Relaxed structures: FePdSi4

Biaxial strain was applied to FePdSi4 in the (0001) plane. Positive strain is tensile. The atoms and the rest of the lattice relaxed, so that the only stress is the imposed one.

FePdSi4 (R-3m), -0.75% biaxial strain in the (0001) plane, relaxed in r2SCAN (VASP):
{"group": "R-3m", "cell": {"a": 3.722, "c": 21.052}, "sites": [["Fe", "3b", 0, 0, 0.5], ["Pd", "3a", 0, 0, 0], ["Si", "6c", 0, 0, 0.1267], ["Si", "6c", 0, 0, 0.3942]]}

FePdSi4 (R-3m), -0.75% biaxial strain in the (0001) plane, relaxed in PBEsol (VASP):
{"group": "R-3m", "cell": {"a": 3.736, "c": 20.818}, "sites": [["Fe", "3b", 0, 0, 0.5], ["Pd", "3a", 0, 0, 0], ["Si", "6c", 0, 0, 0.1272], ["Si", "6c", 0, 0, 0.3924]]}

FePdSi4 (R-3m), -1.5% biaxial strain in the (0001) plane, relaxed in r2SCAN (VASP):
{"group": "R-3m", "cell": {"a": 3.693, "c": 21.167}, "sites": [["Fe", "3b", 0, 0, 0.5], ["Pd", "3a", 0, 0, 0], ["Si", "6c", 0, 0, 0.1265], ["Si", "6c", 0, 0, 0.3947]]}

FePdSi4 (R-3m), -1.5% biaxial strain in the (0001) plane, relaxed in PBEsol (VASP):
{"group": "R-3m", "cell": {"a": 3.708, "c": 20.957}, "sites": [["Fe", "3b", 0, 0, 0.5], ["Pd", "3a", 0, 0, 0], ["Si", "6c", 0, 0, 0.1269], ["Si", "6c", 0, 0, 0.3929]]}

FePdSi4 (R-3m), -2.25% biaxial strain in the (0001) plane, relaxed in r2SCAN (VASP):
{"group": "R-3m", "cell": {"a": 3.665, "c": 21.284}, "sites": [["Fe", "3b", 0, 0, 0.5], ["Pd", "3a", 0, 0, 0], ["Si", "6c", 0, 0, 0.1263], ["Si", "6c", 0, 0, 0.3951]]}

FePdSi4 (R-3m), -2.25% biaxial strain in the (0001) plane, relaxed in PBEsol (VASP):
{"group": "R-3m", "cell": {"a": 3.68, "c": 21.087}, "sites": [["Fe", "3b", 0, 0, 0.5], ["Pd", "3a", 0, 0, 0], ["Si", "6c", 0, 0, 0.1267], ["Si", "6c", 0, 0, 0.3934]]}

FePdSi4 (R-3m), -2.25% biaxial strain in the (0001) plane, other dimensions held, relaxed in r2SCAN (VASP):
{"group": "R-3m", "cell": {"a": 3.665, "c": 20.935}, "sites": [["Fe", "3b", 0, 0, 0.5], ["Pd", "3a", 0, 0, 0], ["Si", "6c", 0, 0, 0.1263], ["Si", "6c", 0, 0, 0.3942]]}

FePdSi4 (R-3m), -2.25% biaxial strain in the (0001) plane, other dimensions held, relaxed in PBEsol (VASP):
{"group": "R-3m", "cell": {"a": 3.68, "c": 20.628}, "sites": [["Fe", "3b", 0, 0, 0.5], ["Pd", "3a", 0, 0, 0], ["Si", "6c", 0, 0, 0.1267], ["Si", "6c", 0, 0, 0.3923]]}
